Relaxed structures: SrWF6

The crystal structure of SrWF6 was changed from P312 to C2/m, Fm-3m or I4/m. The composition was held, and the atoms and the lattice relaxed within each structure's symmetry.

SrWF6 (P312), relaxed in PBEsol (Quantum ESPRESSO):
{"group": "P312", "cell": {"a": 5.461, "c": 5.304}, "sites": [["F", "6l", 0.051, 0.3731, 0.2764], ["Sr", "1a", 0, 0, 0], ["W", "1d", "1/3", "2/3", 0.5]]}

SrWF6 (P312), relaxed in LDA (VASP):
{"group": "P312", "cell": {"a": 5.186, "c": 5.379}, "sites": [["F", "6l", 0.0328, 0.3699, 0.2778], ["Sr", "1a", 0, 0, 0], ["W", "1d", "1/3", "2/3", 0.5]]}

SrWF6 (P312), relaxed in BEEF-vdW (VASP):
{"group": "P312", "cell": {"a": 5.514, "c": 5.43}, "sites": [["F", "6l", 0.0451, 0.3745, 0.2784], ["Sr", "1a", 0, 0, 0], ["W", "1d", "1/3", "2/3", 0.5]]}

SrWF6 (P312), relaxed in vdW-DF-cx (SIESTA):
{"group": "P312", "cell": {"a": 5.346, "c": 5.376}, "sites": [["F", "6l", 0.0341, 0.3746, 0.2782], ["Sr", "1a", 0, 0, 0], ["W", "1d", "1/3", "2/3", 0.5]]}

SrWF6 (C2/m), relaxed in PBEsol (Quantum ESPRESSO) (doubtful):
{"group": "C2/m", "cell": {"a": 6.83, "b": 6.357, "c": 5.684, "beta": 110.53}, "sites": [["F", "4i", 0.212, 0, 0.4782], ["F", "8j", 0.0945, 0.3027, 0.7905], ["Sr", "2a", 0, 0, 0], ["W", "2d", 0, 0.5, 0.5]]}

SrWF6 (C2/m), relaxed in r2SCAN (GPAW) (doubtful: it relaxed to a cell whose proportions differ from the given one's by over 8%):
{"group": "C2/m", "cell": {"a": 6.421, "b": 6.218, "c": 6.008, "beta": 109.58}, "sites": [["F", "4i", 0.2114, 0, 0.4984], ["F", "8j", 0.1068, 0.3055, 0.7883], ["Sr", "2a", 0, 0, 0], ["W", "2d", 0, 0.5, 0.5]]}

SrWF6 (Fm-3m), started as Fm-3m, relaxed in LDA (VASP):
{"group": "Fm-3m", "cell": {"a": 8.608}, "sites": [["F", "24e", 0, 0, 0.2734], ["Sr", "4a", 0, 0, 0], ["W", "4b", 0, 0, 0.5]]}

SrWF6 (Fm-3m), started as Fm-3m, relaxed in BEEF-vdW (VASP):
{"group": "Fm-3m", "cell": {"a": 8.887}, "sites": [["F", "24e", 0, 0, 0.2753], ["Sr", "4a", 0, 0, 0], ["W", "4b", 0, 0, 0.5]]}

SrWF6 (Fm-3m), started as Fm-3m, relaxed in vdW-DF-cx (SIESTA):
{"group": "Fm-3m", "cell": {"a": 8.753}, "sites": [["F", "24e", 0, 0, 0.2745], ["Sr", "4a", 0, 0, 0], ["W", "4b", 0, 0, 0.5]]}
